Relaxed structures: AuGaSTe

Hydrostatic pressure was applied to AuGaSTe. The atoms and the lattice relaxed at each pressure.

AuGaSTe (R3m), unstable to distortion according to a learned potential, relaxed in PBE+D3(BJ) (VASP):
{"group": "R3m", "cell": {"a": 4.192, "c": 20.07}, "sites": [["Au", "3a", 0, 0, 0.7276], ["Ga", "3a", 0, 0, 0.2677], ["S", "3a", 0, 0, 0.3796], ["Te", "3a", 0, 0, 0.8752]]}

AuGaSTe (R3m), at 0.5 GPa, relaxed in PBE+D3(BJ) (VASP):
{"group": "R3m", "cell": {"a": 4.183, "c": 19.982}, "sites": [["Au", "3a", 0, 0, 0.7277], ["Ga", "3a", 0, 0, 0.2676], ["S", "3a", 0, 0, 0.3798], ["Te", "3a", 0, 0, 0.8749]]}

AuGaSTe (R3m), at 1 GPa, relaxed in PBE+D3(BJ) (VASP):
{"group": "R3m", "cell": {"a": 4.173, "c": 19.903}, "sites": [["Au", "3a", 0, 0, 0.2722], ["Ga", "3a", 0, 0, 0.7325], ["S", "3a", 0, 0, 0.62], ["Te", "3a", 0, 0, 0.1253]]}

AuGaSTe (R3m), at 1.5 GPa, relaxed in PBE+D3(BJ) (VASP):
{"group": "R3m", "cell": {"a": 4.164, "c": 19.829}, "sites": [["Au", "3a", 0, 0, 0.7278], ["Ga", "3a", 0, 0, 0.2674], ["S", "3a", 0, 0, 0.3801], ["Te", "3a", 0, 0, 0.8746]]}
